Crystal record: Pb5SSeTe3 (I4mm)

The starting structure is that of PbTe (Fm-3m), with 1/5 of the Te replaced by Se and 1/5 of the Te replaced by S in one ordered arrangement.

Method
PBE: plane-wave DFT (Quantum ESPRESSO), gave the structure
HSE06: hybrid DFT (VASP), at the PBE geometry

Computing times, on virtual CPUs of a shared server
Method | k-points | One run
PBE (Quantum ESPRESSO) | 5×5×5 | 2.8 min on 6 CPUs
HSE06 (VASP) | 3×3×3 | not given
One run is the wall time to compute the 10-atom cell from scratch, at fixed geometry with those k-points, plus any analysis of its bands, orbitals and charges, which differs between methods.

A machine-learned potential finds that this structure, once disturbed, distorts and gains at least 5 meV per atom. Spin-orbit coupling is left out of the properties listed below, though the crystal holds Pb and Te. The formation energy's elemental references include the S8 molecule.

Properties
Method | Band gap (eV) | Formation energy (eV/atom) | Volume per atom (Å³)
PBE | 0.52 | −0.440 | 32.85
HSE06 | 0.91 | n/a | n/a

In PBE the gap is nearly direct; the valence edge is mainly Te p and Pb s; the conduction edge is mainly Pb p. The tight-binding model GFN1-xTB disagrees on the volume per atom, giving 28.13 Å³. BLYP in the program VASP disagrees on the volume per atom, giving 37.00 Å³.

Stability
The polar vibrations of monochalcogenides of Ge, Sn or Pb are sensitive to the pseudopotential, the basis and, with a narrow gap or none, the k-mesh. Under one functional, two programs can differ on them by tens of cm⁻¹, and even on whether the cell is stable, so a difference between methods needn't come from the functional. At 0 K, local-orbital LDA in the program CP2K finds it unstable, with imaginary vibration at the zone centre (down to 73i cm⁻¹).

Structure
The crystal is tetragonal (I4mm). Its primitive cell in JSON:
{"lattice_angstrom": [[0.0, 3.2064, -3.2064], [0.0, 3.2064, 3.2064], [15.9755, 0.0, -3.2064]], "species": ["S", "Se", "Te", "Te", "Te", "Pb", "Pb", "Pb", "Pb", "Pb"], "fractional": [[0.9997, 0.0003, 0.0007], [0.4034, 0.5966, 0.1931], [0.8044, 0.1956, 0.3911], [0.2007, 0.7993, 0.5986], [0.5996, 0.4004, 0.8007], [0.905, 0.095, 0.1901], [0.3008, 0.6992, 0.3983], [0.7, 0.3, 0.6], [0.0903, 0.9097, 0.8194], [0.4961, 0.5039, 0.0079]]}